Relaxed structures: Ir

Superlattices of Ir and Ru were built with (001) interfaces. Each has n planes of Ir and then n of Ru, and n was varied. Each stands free: its atoms and lattice relaxed, so the two kinds of layer share one in-plane lattice. The two pure crystals are given unstrained, in the same structure.

RuIr (P4/mmm), 1 + 1 superlattice, relaxed in PBE (VASP):
{"group": "P4/mmm", "cell": {"a": 2.711, "c": 3.846}, "sites": [["Ir", "1d", 0.5, 0.5, 0.5], ["Ru", "1a", 0, 0, 0]]}

RuIr (P4/mmm), 1 + 1 superlattice, relaxed in r2SCAN (VASP):
{"group": "P4/mmm", "cell": {"a": 2.695, "c": 3.825}, "sites": [["Ir", "1d", 0.5, 0.5, 0.5], ["Ru", "1a", 0, 0, 0]]}

RuIr (P4/mmm), 1 + 1 superlattice, relaxed in LDA (SIESTA):
{"group": "P4/mmm", "cell": {"a": 2.67, "c": 3.774}, "sites": [["Ir", "1d", 0.5, 0.5, 0.5], ["Ru", "1a", 0, 0, 0]]}

RuIr (P4/nmm), 2 + 2 superlattice, relaxed in PBE (VASP):
{"group": "P4/nmm", "origin": 2, "cell": {"a": 2.712, "c": 7.694}, "sites": [["Ir", "2c", 0.25, 0.25, 0.8715], ["Ru", "2c", 0.25, 0.25, 0.377]]}

RuIr (P4/mmm), 3 + 3 superlattice, relaxed in PBE (VASP):
{"group": "P4/mmm", "cell": {"a": 2.714, "c": 11.534}, "sites": [["Ir", "1a", 0, 0, 0], ["Ir", "2h", 0.5, 0.5, 0.17], ["Ru", "1d", 0.5, 0.5, 0.5], ["Ru", "2g", 0, 0, 0.3359]]}
